Monoclinic Ba2Pt2Au2BiAsSn2 from first principles

This crystal was derived from BaPtAuBiSb (P21/m) by replacing 50% of the Bi by As in an ordered pattern, then replacing Sb by Sn.

The geometry is from r2SCAN (VASP, 520 eV cutoff) under symmetry constraints. Values from PBEsol (VASP) and the machine-learned potential MACE-MPA-0 follow a separate relaxation.

Computing times, on virtual CPUs of a shared Intel Xeon server
Method | k-points | One run
r2SCAN (VASP) | 6×6×3 | not given
r2SCAN (GPAW) | 6×6×3 | 5.3 min on 8 CPUs
PBEsol (VASP) | 6×6×3 | not given
TPSS (VASP) | 6×6×3 | not given
MACE-MPA-0 | n/a | under 1 s on 1 CPU
One run is the wall time to compute the 10-atom cell from scratch, at fixed geometry with those k-points, plus any analysis of its bands, orbitals and charges, which differs between methods.

The density of states is a broadened average over interpolated bands, and can be 20% or more from the value at the Fermi level itself.

The crystal is monoclinic (Pm). Its primitive cell in POSCAR format:
Ba2Pt2Au2BiAsSn2
1.0
4.7535 0 0.0479
0 4.7426 0
-0.2075 0 11.0459
Sn Ba Pt Au As Bi
2 2 2 2 1 1
Direct
0.7461 0.75 0.5059
0.2464 0.25 0.5057
0.2402 0.75 0.2454
0.7494 0.25 0.7609
0.2484 0.75 0.6279
0.7443 0.25 0.3898
0.7968 0.75 0.9874
0.2301 0.25 0.9848
0.271 0.75 0.8535
0.7272 0.25 0.1386

At 0 K, MACE-MPA-0 finds a vibration that is very soft or unstable.

Formation energy (eV/atom): r2SCAN gives −0.769, PBEsol gives −0.719, MACE-MPA-0 gives −0.696
Volume per atom (Å³): r2SCAN gives 24.91, PBEsol gives 24.13, MACE-MPA-0 gives 25.74
Density of states at E_F (states/eV per atom): r2SCAN gives 0.31, PBEsol gives 0.32

It has no band gap in r2SCAN. With 8×8×4 k-points in place of 6×6×3, r2SCAN gives a density of states at E_F of 0.35 states/eV per atom.